Relaxed structures: Mn2CoGe

Superlattices of Mn2CoGe and Mn2FeGe were built with (001) interfaces. Each has n planes of Co and then n of Fe, and n was varied. Each stands free: its atoms and lattice relaxed, so the two kinds of layer share one in-plane lattice. The two pure crystals are given unstrained, in the same structure.

Mn4FeCoGe2 (P-4m2), 1 + 1 superlattice, spin-polarized, relaxed in r2SCAN (VASP) (doubtful):
{"group": "P-4m2", "cell": {"a": 4.172, "c": 5.919}, "sites": [["Co", "1d", 0, 0, 0.5], ["Fe", "1b", 0.5, 0.5, 0], ["Ge", "2g", 0, 0.5, 0.2508], ["Mn", "1a", 0, 0, 0], ["Mn", "1c", 0.5, 0.5, 0.5], ["Mn", "2g", 0, 0.5, 0.7451]]}

Mn4FeCoGe2 (P-4m2), 2 + 2 superlattice, spin-polarized, relaxed in PBEsol (Quantum ESPRESSO) (doubtful):
{"group": "P-4m2", "cell": {"a": 3.988, "c": 11.301}, "sites": [["Co", "2g", 0, 0.5, 0.1253], ["Fe", "2g", 0, 0.5, 0.6248], ["Ge", "1a", 0, 0, 0], ["Ge", "1d", 0, 0, 0.5], ["Ge", "2f", 0.5, 0.5, 0.2518], ["Mn", "1b", 0.5, 0.5, 0], ["Mn", "1c", 0.5, 0.5, 0.5], ["Mn", "2e", 0, 0, 0.2511], ["Mn", "2g", 0, 0.5, 0.3749], ["Mn", "2g", 0, 0.5, 0.875]]}
